Trigonal CsRbAuCl from first principles

The starting structure is a calculated one from the Alexandria database (agm005200800).

Our DFT code relaxed the cell in HSE06, with our DFT code's soft PAW datasets, plane waves to 420 eV, Gaussian smearing of 0.02 eV. That geometry also served for G0W0@PBE (VASP). A copy was also relaxed with r2SCAN (our DFT code) and the machine-learned potential PET-OMAD-S.

Computing times, on virtual CPUs of a shared AMD EPYC server
Method | k-points | One run
HSE06 (our DFT code) | 8×8×8 | 42 s on 8 CPUs
HSE06 (VASP) | 3×3×3 | not given
r2SCAN (our DFT code) | 8×8×8 | 73 s on 1 CPU
MS0 (VASP) | 8×8×8 | not given
r2SCAN+D3(BJ) (our DFT code) | 8×8×8 | 47 s on 1 CPU
sX-LDA (VASP) | 4×4×4 | not given
G0W0@PBE (VASP) | 4×4×4 | not given
PET-OMAD-S | n/a | under 1 s on 1 CPU
One run is the wall time to compute the 4-atom cell from scratch, at fixed geometry with those k-points, plus any analysis of its bands, orbitals and charges, which differs between methods. Semilocal runs correct the energies, forces and stresses of HSE06 (VASP) for a coarse k-mesh, and a single run's time leaves them out.

The G0W0@PBE k-mesh misses a band edge, which was reached by a step of 0.09 eV along the r2SCAN bands.

The crystal is trigonal (R3m). Its primitive cell in JSON:
{"lattice_angstrom": [[2.4798, 4.2952, 0.0], [2.4798, -4.2952, 0.0], [-2.4798, -1.4317, -8.2774]], "species": ["Cl", "Rb", "Cs", "Au"], "fractional": [[0.4997, 0.7499, 0.2496], [0.9789, 0.4895, 0.4684], [0.0011, 0.0006, 0.0017], [0.484, 0.242, 0.7261]]}

At 0 K, PBEsol in our DFT code finds no imaginary vibration at the zone centre.

Property | Method and value
Band gap (eV) | HSE06 gives 3.26, G0W0@PBE gives 4.68, r2SCAN gives 3.15
Formation energy (eV/atom) | HSE06 gives −1.143, r2SCAN gives −1.252, PET-OMAD-S gives −1.015
Volume per atom (Å³) | HSE06 gives 44.08, r2SCAN gives 42.14, PET-OMAD-S gives 40.16
Bulk modulus (GPa) | PET-OMAD-S gives 13
Harmonic-mean electron mass (m_e) | r2SCAN gives 0.456
Harmonic-mean hole mass (m_e) | r2SCAN gives 3.26
Shear modulus (GPa) | PET-OMAD-S gives 6
Debye temperature from elasticity (K) | PET-OMAD-S gives 107

In HSE06 the gap is indirect; the valence edge is mainly Au s.